Relaxed structures from a DFT study of Au on Sn's site in SnO2 (P42/mnm)

They can include metastable forms and reference structures, such as a clean host or a free molecule. Learned potentials proposed many of the starting structures, and made any amorphous part.

A periodic cell (AuO48Sn23, charge -1), relaxed in r2SCAN:
72
Lattice="9.5187 0 0 0 9.5187 0 0 0 9.6027" pbc="T T T"
Au 0.001 0 -0.001
O 6.201 1.469 0.024
O 8.051 3.319 0.023
O 3.82 0.921 1.589
Sn 2.35 2.365 1.602
O 0.907 3.833 1.61
O 5.666 3.853 1.594
O 3.827 5.692 1.589
O 8.598 5.699 1.59
Sn 2.357 7.163 1.563
Sn 7.154 7.169 1.602
O 0.892 8.628 1.609
O 5.687 8.612 1.609
Sn 7.109 2.411 1.651
O 8.475 1.046 1.889
Sn 4.743 0.019 3.203
Sn 9.489 0.03 3.215
O 1.486 1.444 3.217
O 3.306 3.304 3.189
Sn 4.758 4.761 3.198
Sn 9.501 4.777 3.204
O 1.453 6.218 3.168
O 6.215 6.214 3.189
O 8.075 8.034 3.217
O 3.303 8.066 3.168
O 6.103 1.541 3.258
O 7.979 3.417 3.258
O 3.817 0.908 4.823
O 8.586 0.934 4.846
Sn 2.392 2.39 4.799
Sn 7.135 2.384 4.828
O 0.91 3.817 4.777
O 5.677 3.843 4.819
O 3.844 5.676 4.78
O 8.611 5.702 4.823
Sn 2.386 7.134 4.771
Sn 7.13 7.129 4.8
O 0.935 8.585 4.754
O 5.703 8.61 4.777
O 1.541 6.102 6.341
O 3.419 7.978 6.341
O 1.445 1.485 6.382
O 6.218 1.453 6.432
O 3.305 3.305 6.41
O 8.067 3.301 6.432
Sn 0.019 4.742 6.396
Sn 4.762 4.757 6.401
O 6.215 6.214 6.41
O 8.036 8.074 6.383
Sn 0.03 9.489 6.385
Sn 4.778 9.5 6.396
O 1.048 8.476 7.711
Sn 2.411 7.109 7.948
O 3.834 0.906 7.99
O 8.628 0.89 7.991
Sn 2.366 2.349 7.997
Sn 7.163 2.356 8.038
O 0.922 3.82 8.01
O 5.693 3.826 8.011
O 3.854 5.665 8.005
O 8.613 5.685 7.99
Sn 7.17 7.153 7.997
O 5.7 8.598 8.01
Sn 4.76 0 9.601
O 1.44 1.441 9.601
O 3.288 3.287 9.601
Sn 0.001 4.76 9.601
Sn 4.76 4.759 9.601
O 1.47 6.201 9.576
O 6.232 6.231 9.601
O 3.319 8.05 9.576
O 8.08 8.078 9.6

A periodic cell (AuO48Sn23, charge -1, atomic moments summing to 1.9 μB), relaxed in r2SCAN:
72
Lattice="9.5187 0 0 0 9.5187 0 0 0 9.6027" pbc="T T T"
O 6.205 1.465 -0.001
O 8.055 3.315 -0.001
O 3.843 0.925 1.603
Sn 2.378 2.378 1.6
Sn 7.145 2.375 1.602
O 0.927 3.843 1.605
O 5.686 3.833 1.601
O 3.836 5.684 1.604
O 8.594 5.676 1.603
Sn 2.38 7.14 1.6
Sn 7.141 7.141 1.599
O 5.676 8.593 1.605
O 8.568 0.951 1.697
O 0.956 8.564 1.698
Sn 4.759 0.001 3.203
O 1.467 1.462 3.209
O 6.186 1.476 3.209
O 3.31 3.305 3.2
O 8.043 3.333 3.209
Sn 0 4.761 3.203
Sn 4.763 4.756 3.199
O 1.475 6.19 3.21
O 6.214 6.21 3.2
O 3.33 8.045 3.21
O 8.058 8.052 3.209
Sn 0.003 9.517 3.207
O 3.83 0.919 4.801
O 8.59 0.929 4.798
Sn 2.383 2.382 4.8
Sn 7.139 2.381 4.797
O 0.92 3.829 4.798
O 5.681 3.838 4.802
O 3.839 5.68 4.798
O 8.6 5.69 4.801
Sn 2.382 7.138 4.802
Sn 7.138 7.137 4.8
O 0.931 8.589 4.802
O 5.691 8.599 4.798
Sn -0.001 0.002 6.392
O 1.463 1.467 6.39
O 6.191 1.474 6.389
O 3.306 3.308 6.4
O 8.046 3.328 6.389
Sn 0.002 4.758 6.397
Sn 4.758 4.762 6.4
O 1.477 6.186 6.391
O 6.211 6.214 6.4
O 3.334 8.042 6.391
O 8.053 8.056 6.39
Sn 4.762 9.518 6.397
O 8.565 0.954 7.902
O 0.952 8.568 7.903
O 3.844 0.926 7.995
Sn 2.379 2.377 8
Sn 7.141 2.379 7.999
O 0.926 3.842 7.996
O 5.685 3.835 7.996
O 3.834 5.685 7.998
O 8.594 5.675 7.995
Sn 2.376 7.144 7.998
Sn 7.142 7.14 8
O 5.678 8.593 7.996
Au 0.001 0 9.601
Sn 4.761 0 9.601
O 1.504 1.504 9.601
O 3.318 3.318 9.601
Sn 0.001 4.76 9.601
Sn 4.76 4.76 9.601
O 1.465 6.204 9.6
O 6.202 6.201 9.601
O 8.016 8.015 9.601
O 3.316 8.055 9.6

A periodic cell (AuO48Sn23, charge +1), relaxed in r2SCAN:
72
Lattice="9.5187 0 0 0 9.5187 0 0 0 9.6027" pbc="T T T"
O 8.628 0.903 1.548
O 0.902 8.626 1.549
O 3.84 0.932 1.59
Sn 2.377 2.377 1.606
Sn 7.135 2.394 1.579
O 0.932 3.84 1.59
O 5.685 3.846 1.585
O 3.847 5.685 1.585
O 8.598 5.688 1.59
Sn 2.394 7.135 1.578
Sn 7.15 7.15 1.607
O 5.687 8.596 1.59
Sn 0.005 0.004 3.205
Sn 4.765 0.004 3.19
O 6.254 1.438 3.179
O 1.456 1.457 3.198
O 3.309 3.309 3.19
O 8.092 3.273 3.179
Sn 0.005 4.764 3.19
Sn 4.765 4.764 3.194
O 6.22 6.22 3.192
O 1.44 6.253 3.178
O 3.274 8.091 3.178
O 8.071 8.073 3.197
O 3.86 0.944 4.792
O 8.6 0.928 4.794
Sn 2.391 2.391 4.793
Sn 7.146 2.383 4.793
O 5.693 3.837 4.792
O 0.944 3.859 4.793
O 3.837 5.693 4.792
O 8.586 5.67 4.793
Sn 2.384 7.146 4.792
Sn 7.14 7.14 4.793
O 0.928 8.599 4.793
O 5.67 8.585 4.793
Sn 0.005 0.005 6.381
Sn 4.765 0.005 6.395
O 6.253 1.439 6.407
O 1.459 1.454 6.388
O 3.31 3.31 6.394
O 8.091 3.275 6.407
Sn 0.005 4.765 6.395
Sn 4.766 4.765 6.391
O 6.221 6.22 6.394
O 1.439 6.254 6.406
O 3.274 8.091 6.406
O 8.073 8.071 6.389
O 3.841 0.931 7.995
O 8.629 0.902 8.038
Sn 2.379 2.378 7.979
Sn 7.135 2.393 8.007
O 0.931 3.839 7.995
O 5.684 3.845 8
O 3.845 5.684 8
O 8.599 5.689 7.996
Sn 2.393 7.135 8.006
Sn 7.15 7.15 7.98
O 0.896 8.622 8.039
O 5.69 8.598 7.995
Au 0.005 0.006 9.593
Sn 4.765 0.005 9.594
O 1.423 1.421 9.593
O 6.222 1.46 9.594
O 3.28 3.28 9.594
O 8.071 3.304 9.594
Sn 0.005 4.764 9.594
Sn 4.763 4.763 9.593
O 1.461 6.22 9.594
O 6.248 6.247 9.594
O 3.304 8.071 9.593
O 8.103 8.106 9.595

A periodic cell (AuO48Sn23, charge -2, atomic moments summing to 1 μB), relaxed in r2SCAN:
72
Lattice="9.5187 0 0 0 9.5187 0 0 0 9.6027" pbc="T T T"
O 6.199 1.479 0.007
O 8.053 3.328 0.007
O 3.841 0.927 1.598
Sn 2.366 2.373 1.591
Sn 7.131 2.398 1.626
O 0.922 3.848 1.61
O 5.682 3.847 1.604
O 3.829 5.696 1.603
O 8.598 5.684 1.599
Sn 2.364 7.165 1.59
Sn 7.153 7.16 1.591
O 5.681 8.607 1.61
O 0.953 8.577 1.708
O 8.495 1.025 1.859
Sn 4.755 0.016 3.203
Sn 9.516 0.011 3.201
O 1.486 1.461 3.217
O 6.125 1.531 3.242
O 3.312 3.307 3.193
O 8.001 3.401 3.241
Sn 4.762 4.765 3.197
Sn 9.514 4.775 3.203
O 1.48 6.188 3.201
O 6.218 6.216 3.193
O 3.344 8.047 3.201
O 8.069 8.037 3.216
O 3.822 0.913 4.812
O 8.592 0.933 4.815
Sn 2.39 2.388 4.798
Sn 7.146 2.384 4.811
O 0.916 3.822 4.785
O 5.683 3.846 4.807
O 3.847 5.679 4.789
O 8.613 5.704 4.812
Sn 2.387 7.143 4.785
Sn 7.14 7.138 4.798
O 0.936 8.591 4.782
O 5.708 8.613 4.785
O 1.46 1.487 6.38
O 6.188 1.48 6.395
O 3.311 3.309 6.404
O 8.05 3.34 6.395
Sn 0.017 4.753 6.394
Sn 4.768 4.76 6.4
O 1.53 6.126 6.354
O 6.217 6.218 6.404
O 3.405 7.997 6.355
O 8.042 8.065 6.38
Sn 0.013 9.515 6.396
Sn 4.776 9.513 6.394
O 1.03 8.497 7.738
O 8.575 0.947 7.889
O 3.847 0.918 7.987
Sn 2.375 2.364 8.006
Sn 7.167 2.361 8.006
O 0.931 3.842 7.998
O 5.7 3.828 7.993
O 3.846 5.678 7.992
O 8.607 5.678 7.986
Sn 2.4 7.129 7.969
Sn 7.162 7.152 8.006
O 5.688 8.598 7.997
Au 0.004 0.003 9.6
Sn 4.766 0.004 9.599
O 1.502 1.503 9.6
O 3.325 3.322 9.6
Sn 0.007 4.764 9.599
Sn 4.765 4.763 9.599
O 1.479 6.2 9.589
O 6.203 6.203 9.599
O 3.331 8.049 9.589
O 8.025 8.022 9.6

A periodic cell (AuO48Sn23, atomic moments summing to 0.9 μB), relaxed in r2SCAN:
72
Lattice="9.5187 0 0 0 9.5187 0 0 0 9.6027" pbc="T T T"
Au 0.001 0 -0.001
O 6.209 1.462 0.008
O 8.058 3.31 0.008
O 3.828 0.924 1.594
Sn 2.362 2.369 1.607
Sn 7.125 2.395 1.615
O 0.915 3.832 1.604
O 5.675 3.844 1.593
O 3.835 5.684 1.592
O 8.595 5.691 1.594
Sn 2.375 7.145 1.579
Sn 7.15 7.158 1.607
O 0.899 8.621 1.592
O 5.687 8.604 1.604
O 8.549 0.971 1.716
Sn 4.752 0.011 3.202
Sn 9.504 0.016 3.215
O 1.468 1.449 3.211
O 6.18 1.487 3.221
O 3.308 3.304 3.193
O 8.033 3.34 3.221
Sn 4.761 4.759 3.2
Sn 9.509 4.768 3.202
O 1.445 6.228 3.179
O 6.216 6.212 3.193
O 3.292 8.075 3.178
O 8.071 8.052 3.211
O 3.835 0.925 4.811
O 8.589 0.93 4.82
Sn 2.389 2.388 4.799
Sn 7.136 2.383 4.817
O 0.925 3.834 4.788
O 5.682 3.837 4.81
O 3.838 5.681 4.79
O 8.595 5.684 4.811
Sn 2.384 7.135 4.782
Sn 7.132 7.131 4.799
O 0.931 8.588 4.781
O 5.686 8.594 4.788
O 6.229 1.444 6.421
O 1.449 1.467 6.388
O 3.305 3.306 6.406
O 8.075 3.291 6.421
Sn 0.012 4.751 6.397
Sn 4.76 4.76 6.4
O 1.487 6.18 6.378
O 6.213 6.215 6.406
O 3.341 8.032 6.378
O 8.053 8.07 6.388
Sn 0.017 9.503 6.386
Sn 4.769 9.508 6.397
O 0.972 8.548 7.885
O 3.833 0.914 7.995
O 8.622 0.897 8.008
Sn 2.37 2.361 7.993
Sn 7.146 2.374 8.021
O 0.925 3.827 8.005
O 5.686 3.834 8.008
O 3.845 5.674 8.007
O 8.605 5.686 7.995
Sn 2.396 7.124 7.984
Sn 7.159 7.149 7.993
O 5.693 8.595 8.005
Sn 4.76 0 9.601
O 1.432 1.432 9.601
O 3.284 3.283 9.601
Sn 0.001 4.76 9.601
Sn 4.76 4.759 9.601
O 1.462 6.209 9.592
O 6.237 6.236 9.601
O 3.311 8.057 9.592
O 8.088 8.086 9.601

A periodic cell (AuO96Sn47, charge +1), relaxed in r2SCAN:
144
Lattice="-9.5187 -9.5187 0 9.5187 -9.5187 0 0 -9.5187 9.6027" pbc="T T T"
O -1.45 -15.739 0
Sn 0.005 -14.277 0
O -3.306 -12.825 0
O 1.46 -12.828 0
O -6.22 -10.968 0
O -1.456 -10.975 0
O 3.309 -10.979 0
Sn -4.758 -9.514 0
Sn 0 -9.519 0
Sn 4.758 -9.524 0
O -8.097 -8.099 0
O -3.309 -8.059 0
O 1.455 -8.063 0
O 6.219 -8.069 0
O -6.242 -6.243 0
O -1.46 -6.21 0
O 3.306 -6.213 0
Sn -4.759 -4.76 0
Sn -0.005 -4.761 0
Sn 4.759 -4.76 0
O -3.277 -3.277 0
O 1.45 -3.3 0
O -1.422 -1.42 0
Au 0 0 0
O -0.9 -18.136 1.567
Sn 2.376 -16.662 1.618
Sn -2.391 -16.646 1.589
O -3.836 -15.201 1.6
O 0.925 -15.215 1.598
O -5.683 -13.355 1.6
O -0.925 -13.361 1.601
O 3.838 -13.357 1.595
Sn -7.128 -11.91 1.589
Sn -2.38 -11.899 1.598
Sn 2.379 -11.898 1.6
Sn 7.143 -11.895 1.618
O -8.619 -10.42 1.566
O -3.842 -10.444 1.601
O 0.925 -10.445 1.6
O 5.695 -10.444 1.598
O -5.695 -8.594 1.598
O -0.926 -8.594 1.6
O 3.841 -8.594 1.601
Sn -2.379 -7.14 1.6
Sn 2.38 -7.139 1.598
O -3.838 -5.681 1.595
O 0.925 -5.678 1.601
O -0.925 -3.823 1.598
O -1.45 -20.487 3.206
Sn 0 -19.038 3.22
O -3.276 -17.602 3.186
O 1.45 -17.588 3.207
O -1.435 -15.762 3.186
O -6.213 -15.732 3.196
O 3.303 -15.735 3.207
Sn -4.76 -14.278 3.201
Sn 0.005 -14.281 3.2
Sn 4.759 -14.279 3.203
O -8.083 -12.795 3.186
O -3.306 -12.825 3.197
O 1.459 -12.826 3.202
O 6.215 -12.822 3.206
O -6.243 -10.954 3.186
O -1.455 -10.974 3.198
O 3.307 -10.978 3.202
Sn -4.762 -9.514 3.2
Sn 0 -9.519 3.195
Sn 4.761 -9.524 3.2
O -3.307 -8.06 3.202
O 1.455 -8.064 3.198
O -1.459 -6.212 3.202
Sn -0.005 -4.757 3.2
Sn -2.381 -21.419 4.811
O 0.925 -19.963 4.802
O -5.68 -18.11 4.797
O -0.926 -18.112 4.802
O 3.839 -18.111 4.806
Sn -2.38 -16.658 4.799
Sn 2.381 -16.657 4.811
O -8.591 -15.199 4.797
O -3.833 -15.205 4.798
O 0.928 -15.199 4.806
O 5.686 -15.205 4.805
O -5.686 -13.352 4.798
O -0.928 -13.358 4.797
O 3.833 -13.352 4.805
O 8.591 -13.358 4.806
Sn -7.139 -11.898 4.8
Sn -2.381 -11.9 4.793
Sn 2.38 -11.899 4.804
O -3.839 -10.446 4.797
O 0.925 -10.444 4.801
O 5.68 -10.447 4.806
O -0.925 -8.594 4.801
Sn -2.38 -7.14 4.804
Sn 2.381 -7.138 4.792
Sn 0.005 -23.799 6.403
O 1.458 -22.344 6.401
O -1.455 -20.492 6.405
O 3.307 -20.497 6.401
Sn -4.762 -19.033 6.403
Sn 0 -19.038 6.409
Sn 4.762 -19.043 6.403
O -3.307 -17.579 6.401
O 1.454 -17.583 6.405
O 6.243 -17.602 6.417
O 8.083 -15.762 6.417
O -6.216 -15.734 6.396
O -1.459 -15.731 6.401
O 3.306 -15.732 6.407
Sn -4.76 -14.278 6.401
Sn -0.005 -14.276 6.403
Sn 4.759 -14.278 6.402
O -3.303 -12.822 6.397
O 1.435 -12.795 6.417
O 6.213 -12.825 6.407
O -1.45 -10.968 6.396
O 3.276 -10.954 6.417
Sn 0 -9.519 6.383
O 1.449 -8.07 6.397
O 0.925 -24.733 8.005
O -0.925 -22.879 8.002
O 3.837 -22.876 8.008
Sn -2.38 -21.418 8.005
Sn 2.379 -21.417 8.003
O -3.842 -19.963 8.002
O 0.925 -19.963 8.004
O 5.695 -19.962 8.005
O -5.695 -18.113 8.005
O -0.926 -18.112 8.004
O 3.841 -18.113 8.002
O 8.619 -18.136 8.037
Sn -7.143 -16.662 7.985
Sn -2.38 -16.658 8.003
Sn 2.38 -16.658 8.005
Sn 7.127 -16.646 8.014
O -3.838 -15.2 8.008
O 0.925 -15.196 8.002
O 5.683 -15.202 8.003
O 3.836 -13.355 8.003
O -0.925 -13.342 8.005
Sn -2.376 -11.894 7.985
Sn 2.391 -11.91 8.015
O 0.899 -10.421 8.037

A periodic cell (AuO48Sn23, charge +1), relaxed in HSE06:
72
Lattice="9.5187 0 0 0 9.5187 0 0 0 9.6027" pbc="T T T"
O 8.634 0.897 1.54
O 0.896 8.632 1.541
O 3.839 0.928 1.589
Sn 2.381 2.381 1.608
Sn 7.133 2.396 1.581
O 0.928 3.838 1.589
O 5.681 3.848 1.585
O 3.849 5.681 1.585
O 8.602 5.69 1.589
Sn 2.397 7.133 1.581
Sn 7.147 7.147 1.606
O 5.689 8.601 1.59
Sn 0.006 0.005 3.204
Sn 4.764 0.006 3.191
O 6.253 1.443 3.179
O 1.457 1.458 3.194
O 3.308 3.307 3.193
O 8.086 3.276 3.179
Sn 0.006 4.763 3.191
Sn 4.764 4.764 3.194
O 6.222 6.221 3.193
O 1.444 6.252 3.178
O 3.276 8.086 3.179
O 8.071 8.072 3.194
O 3.857 0.939 4.793
O 8.602 0.926 4.793
Sn 2.389 2.389 4.792
Sn 7.145 2.384 4.793
O 5.691 3.839 4.793
O 0.938 3.856 4.793
O 3.839 5.69 4.792
O 8.591 5.672 4.792
Sn 2.384 7.144 4.793
Sn 7.14 7.139 4.793
O 0.926 8.601 4.792
O 5.672 8.591 4.793
Sn 0.005 0.005 6.38
Sn 4.764 0.005 6.395
O 6.253 1.444 6.407
O 1.458 1.455 6.391
O 3.308 3.307 6.392
O 8.085 3.276 6.407
Sn 0.006 4.764 6.395
Sn 4.764 4.764 6.391
O 6.222 6.221 6.392
O 1.444 6.252 6.407
O 3.276 8.085 6.407
O 8.072 8.071 6.391
O 3.84 0.928 7.996
O 8.634 0.897 8.045
Sn 2.381 2.381 7.977
Sn 7.133 2.397 8.005
O 0.927 3.838 7.996
O 5.681 3.848 8.001
O 3.849 5.681 8.001
O 8.602 5.69 7.996
Sn 2.397 7.132 8.005
Sn 7.148 7.148 7.978
O 0.894 8.63 8.046
O 5.69 8.602 7.996
Au 0.004 0.003 9.595
Sn 4.764 0.005 9.594
O 1.418 1.416 9.593
O 6.226 1.462 9.594
O 3.277 3.277 9.594
O 8.067 3.303 9.594
Sn 0.006 4.764 9.594
Sn 4.764 4.764 9.594
O 1.464 6.225 9.594
O 6.252 6.251 9.593
O 3.302 8.067 9.594
O 8.11 8.111 9.594

A periodic cell (AuO48Sn23, charge -1, net moment 2 μB), relaxed in HSE06:
72
Lattice="9.5187 0 0 0 9.5187 0 0 0 9.6027" pbc="T T T"
O 1.466 6.21 -0.001
O 3.31 8.053 -0.001
O 3.846 0.924 1.602
Sn 2.381 2.38 1.595
Sn 7.145 2.375 1.602
O 0.924 3.845 1.603
O 5.685 3.835 1.603
O 3.836 5.684 1.603
O 8.596 5.673 1.602
Sn 2.376 7.144 1.605
Sn 7.14 7.139 1.595
O 5.675 8.595 1.603
O 8.57 0.95 1.689
O 0.952 8.569 1.69
Sn 4.76 0.001 3.199
O 1.47 1.468 3.208
O 6.193 1.477 3.211
O 3.306 3.304 3.199
O 8.043 3.326 3.211
Sn 0 4.76 3.199
Sn 4.761 4.759 3.197
O 1.475 6.192 3.211
O 6.216 6.214 3.199
O 3.328 8.045 3.211
O 8.052 8.049 3.207
Sn 0.003 9.517 3.194
O 3.833 0.916 4.8
O 8.598 0.921 4.798
Sn 2.383 2.382 4.8
Sn 7.141 2.379 4.802
O 0.917 3.833 4.799
O 5.679 3.841 4.8
O 3.842 5.678 4.8
O 8.604 5.686 4.8
Sn 2.38 7.14 4.798
Sn 7.138 7.137 4.8
O 0.922 8.598 4.801
O 5.687 8.603 4.799
Sn -0.001 0.002 6.405
Sn 4.761 -0.001 6.4
O 1.469 1.47 6.392
O 6.193 1.474 6.389
O 3.305 3.305 6.401
O 8.046 3.326 6.389
Sn 0.002 4.759 6.4
Sn 4.76 4.76 6.402
O 1.478 6.192 6.388
O 6.214 6.215 6.401
O 3.328 8.041 6.388
O 8.05 8.05 6.392
O 8.569 0.95 7.91
O 0.951 8.569 7.91
O 3.845 0.923 7.997
Sn 2.381 2.38 8.004
Sn 7.145 2.375 7.995
O 0.925 3.846 7.997
O 5.685 3.835 7.997
O 3.836 5.683 7.997
O 8.596 5.674 7.996
Sn 2.376 7.144 7.997
Sn 7.14 7.139 8.004
O 5.674 8.595 7.997
Au 0.001 0 9.601
Sn 4.76 0 9.601
O 1.506 1.506 9.601
O 6.21 1.465 9.6
O 3.32 3.319 9.601
O 8.055 3.309 9.6
Sn 0.001 4.759 9.601
Sn 4.76 4.759 9.601
O 6.201 6.2 9.601
O 8.014 8.013 9.601

A periodic cell (AuO48Sn23, charge -2, net moment 1 μB), relaxed in HSE06:
72
Lattice="9.5187 0 0 0 9.5187 0 0 0 9.6027" pbc="T T T"
O 6.203 1.48 0.008
O 8.049 3.323 0.009
O 3.844 0.924 1.598
Sn 2.376 2.382 1.593
Sn 7.135 2.394 1.635
O 5.681 3.848 1.603
O 0.922 3.85 1.607
O 3.836 5.691 1.6
O 8.602 5.682 1.598
Sn 2.369 7.16 1.591
Sn 7.146 7.152 1.594
O 5.679 8.607 1.607
O 0.961 8.569 1.726
O 8.488 1.033 1.883
Sn 4.757 0.011 3.201
Sn 9.512 0.016 3.197
O 1.492 1.471 3.211
O 6.119 1.533 3.243
O 3.312 3.308 3.196
O 7.997 3.406 3.243
Sn 4.761 4.766 3.196
Sn 9.517 4.771 3.202
O 1.489 6.183 3.205
O 6.218 6.216 3.196
O 3.346 8.037 3.206
O 8.059 8.033 3.211
O 3.823 0.908 4.809
O 8.597 0.929 4.823
Sn 2.389 2.388 4.798
Sn 7.146 2.382 4.804
O 0.911 3.823 4.788
O 5.679 3.85 4.807
O 3.85 5.675 4.789
O 8.618 5.703 4.809
Sn 2.384 7.145 4.793
Sn 7.14 7.138 4.799
O 0.932 8.597 4.773
O 5.707 8.618 4.787
O 1.47 1.492 6.386
O 6.183 1.489 6.391
O 3.311 3.309 6.4
O 8.041 3.343 6.391
Sn 0.013 4.755 6.395
Sn 4.768 4.76 6.4
O 1.533 6.119 6.354
O 6.216 6.217 6.401
O 3.41 7.994 6.354
O 8.037 8.056 6.385
Sn 0.018 9.509 6.399
Sn 4.773 9.514 6.394
O 1.039 8.49 7.714
O 8.568 0.956 7.87
O 3.851 0.919 7.989
Sn 2.384 2.375 8.003
Sn 7.162 2.367 8.004
O 0.927 3.844 7.998
O 5.694 3.835 7.997
O 3.848 5.678 7.994
O 8.607 5.675 7.99
Sn 2.396 7.133 7.962
Sn 7.154 7.144 8.002
O 5.685 8.602 7.999
Au 0.005 0.003 9.6
Sn 4.764 0.004 9.6
O 1.522 1.522 9.599
O 3.329 3.326 9.599
Sn 0.006 4.763 9.6
Sn 4.764 4.763 9.6
O 1.48 6.202 9.588
O 6.2 6.2 9.599
O 3.327 8.046 9.588
O 8.007 8.004 9.6

A periodic cell (AuO48Sn23, net moment 1 μB), relaxed in HSE06:
72
Lattice="9.5187 0 0 0 9.5187 0 0 0 9.6027" pbc="T T T"
O 6.213 1.462 0.01
O 8.058 3.306 0.01
O 3.829 0.919 1.594
Sn 2.365 2.37 1.607
Sn 7.129 2.39 1.617
O 0.915 3.833 1.601
O 5.676 3.844 1.593
O 3.837 5.683 1.59
O 8.6 5.69 1.594
Sn 2.374 7.146 1.572
Sn 7.15 7.155 1.607
O 0.89 8.629 1.576
O 5.687 8.604 1.601
O 8.554 0.966 1.711
Sn 4.754 0.007 3.197
Sn 9.504 0.016 3.207
O 1.47 1.452 3.209
O 6.185 1.483 3.22
O 3.305 3.3 3.195
O 8.036 3.334 3.22
Sn 4.76 4.76 3.196
Sn 9.513 4.766 3.197
O 1.451 6.233 3.179
O 6.219 6.215 3.196
O 8.068 8.05 3.209
O 3.287 8.069 3.179
O 3.839 0.92 4.808
O 8.596 0.924 4.819
Sn 2.387 2.386 4.8
Sn 7.138 2.382 4.812
O 0.921 3.838 4.792
O 5.68 3.84 4.809
O 3.841 5.679 4.79
O 8.6 5.681 4.808
Sn 2.382 7.137 4.788
Sn 7.133 7.132 4.8
O 0.925 8.595 4.78
O 5.681 8.599 4.792
O 6.234 1.45 6.421
O 1.453 1.469 6.39
O 3.302 3.304 6.404
O 8.07 3.286 6.421
Sn 0.008 4.753 6.402
Sn 4.76 4.759 6.403
O 1.484 6.184 6.38
O 6.215 6.218 6.404
O 3.336 8.035 6.38
O 8.051 8.067 6.39
Sn 0.017 9.503 6.392
Sn 4.766 9.512 6.402
O 0.967 8.553 7.888
O 3.833 0.914 7.999
O 8.63 0.889 8.023
Sn 2.371 2.364 7.993
Sn 7.147 2.373 8.027
O 0.92 3.828 8.006
O 5.684 3.836 8.01
O 3.845 5.675 8.007
O 8.605 5.686 7.999
Sn 2.392 7.128 7.982
Sn 7.156 7.149 7.993
O 5.692 8.6 8.006
Au 0.001 0 9.6
Sn 4.76 0 9.601
O 1.426 1.426 9.601
O 3.28 3.279 9.601
Sn 0.001 4.759 9.601
Sn 4.76 4.759 9.601
O 1.463 6.213 9.59
O 6.24 6.24 9.601
O 3.308 8.057 9.59
O 8.094 8.093 9.601

A periodic cell (AuO48Sn23, charge +1), relaxed in DD-RSH-CAM:
72
Lattice="9.5187 0 0 0 9.5187 0 0 0 9.6027" pbc="T T T"
O 8.638 0.894 1.537
O 0.892 8.636 1.538
O 3.839 0.924 1.589
Sn 2.381 2.381 1.609
Sn 7.131 2.399 1.581
O 0.924 3.839 1.589
O 5.678 3.851 1.585
O 3.852 5.678 1.584
O 8.605 5.689 1.589
Sn 2.399 7.13 1.581
Sn 7.147 7.147 1.608
O 5.689 8.605 1.59
Sn 0.006 0.005 3.205
Sn 4.764 0.006 3.191
O 6.252 1.448 3.178
O 1.458 1.459 3.193
O 3.305 3.305 3.194
O 8.08 3.277 3.179
Sn 0.006 4.763 3.191
Sn 4.764 4.764 3.194
O 6.225 6.224 3.194
O 1.449 6.251 3.178
O 3.277 8.08 3.179
O 8.069 8.071 3.193
O 3.856 0.934 4.793
O 8.604 0.923 4.793
Sn 2.389 2.388 4.792
Sn 7.145 2.384 4.793
O 5.688 3.841 4.793
O 0.934 3.856 4.793
O 3.842 5.688 4.792
O 8.595 5.673 4.792
Sn 2.384 7.144 4.793
Sn 7.14 7.14 4.793
O 0.923 8.604 4.792
O 5.673 8.595 4.793
Sn 0.005 0.005 6.38
Sn 4.764 0.005 6.395
O 6.252 1.449 6.408
O 1.46 1.457 6.392
O 3.305 3.305 6.391
O 8.08 3.277 6.407
Sn 0.006 4.764 6.395
Sn 4.764 4.764 6.391
O 6.224 6.224 6.391
O 1.449 6.252 6.407
O 3.277 8.08 6.407
O 8.07 8.07 6.392
O 3.84 0.924 7.996
O 8.638 0.893 8.048
Sn 2.382 2.381 7.976
Sn 7.13 2.399 8.005
O 0.924 3.838 7.996
O 5.678 3.851 8.001
O 3.852 5.677 8.001
O 8.606 5.689 7.996
Sn 2.399 7.13 8.005
Sn 7.148 7.147 7.977
O 0.891 8.635 8.048
O 5.69 8.605 7.996
Au 0.004 0.003 9.595
Sn 4.764 0.005 9.594
O 1.416 1.414 9.594
O 6.228 1.466 9.594
O 3.272 3.272 9.594
O 8.063 3.301 9.594
Sn 0.006 4.764 9.594
Sn 4.764 4.764 9.594
O 1.467 6.227 9.594
O 6.256 6.256 9.593
O 3.3 8.063 9.594
O 8.112 8.114 9.594

A periodic cell (AuO48Sn23, charge -1, net moment 2 μB), relaxed in DD-RSH-CAM:
72
Lattice="9.5187 0 0 0 9.5187 0 0 0 9.6027" pbc="T T T"
O 1.468 6.213 -0.001
O 3.307 8.051 -0.001
O 3.849 0.922 1.602
Sn 2.383 2.382 1.595
Sn 7.145 2.375 1.603
O 0.922 3.847 1.603
O 5.682 3.838 1.603
O 3.838 5.682 1.603
O 8.598 5.67 1.602
Sn 2.375 7.145 1.607
Sn 7.138 7.137 1.595
O 5.673 8.597 1.603
O 8.57 0.95 1.694
O 0.951 8.569 1.694
Sn 4.76 0.001 3.199
O 1.474 1.472 3.207
O 6.197 1.478 3.212
O 3.304 3.302 3.2
O 8.042 3.323 3.212
Sn 0 4.759 3.199
Sn 4.76 4.759 3.198
O 1.475 6.196 3.212
O 6.218 6.216 3.2
O 3.324 8.044 3.212
O 8.048 8.046 3.207
Sn 0.002 9.517 3.194
O 3.837 0.915 4.8
O 8.601 0.918 4.798
Sn 2.383 2.382 4.8
Sn 7.141 2.379 4.802
O 0.915 3.836 4.799
O 5.676 3.843 4.799
O 3.844 5.675 4.8
O 8.605 5.683 4.8
Sn 2.38 7.14 4.797
Sn 7.138 7.137 4.8
O 0.92 8.6 4.801
O 5.684 8.604 4.8
Sn 0 0.001 6.406
Sn 4.76 -0.001 6.4
O 1.472 1.473 6.392
O 6.196 1.475 6.388
O 3.303 3.303 6.4
O 8.045 3.323 6.388
Sn 0.002 4.759 6.4
Sn 4.76 4.759 6.402
O 1.478 6.196 6.388
O 6.216 6.217 6.4
O 3.324 8.041 6.388
O 8.047 8.047 6.392
O 8.569 0.95 7.905
O 0.951 8.569 7.905
O 3.848 0.921 7.997
Sn 2.382 2.382 8.004
Sn 7.145 2.374 7.993
O 0.923 3.849 7.997
O 5.683 3.837 7.997
O 3.839 5.681 7.997
O 8.598 5.671 7.996
Sn 2.376 7.144 7.996
Sn 7.138 7.137 8.004
O 5.671 8.597 7.997
Au 0.001 0 9.601
Sn 4.76 0 9.601
O 1.514 1.513 9.601
O 6.213 1.467 9.6
O 3.32 3.318 9.601
O 8.053 3.306 9.6
Sn 0.001 4.759 9.601
Sn 4.76 4.759 9.601
O 6.201 6.2 9.601
O 8.007 8.005 9.601
